Relaxed structures: BiVC2

In BiVC2, every V atom was replaced by Nb or Ta. Each began in the structure of BiVC2, and the atoms and the lattice relaxed within its symmetry.

BiTaC2 (P3m1), held on the lattice of BiVC2, relaxed in PBE+D3(BJ) (GPAW):
{"group": "P3m1", "cell": {"a": 3.465, "c": 11.794}, "sites": [["Bi", "1b", "1/3", "2/3", 0.96], ["Bi", "1c", "2/3", "1/3", 0.6739], ["C", "1a", 0, 0, 0.2331], ["C", "1b", "1/3", "2/3", 0.7697], ["C", "1c", "2/3", "1/3", 0.0455], ["C", "1c", "2/3", "1/3", 0.4267], ["Ta", "1a", 0, 0, 0.4153], ["Ta", "1c", "2/3", "1/3", 0.2278]]}
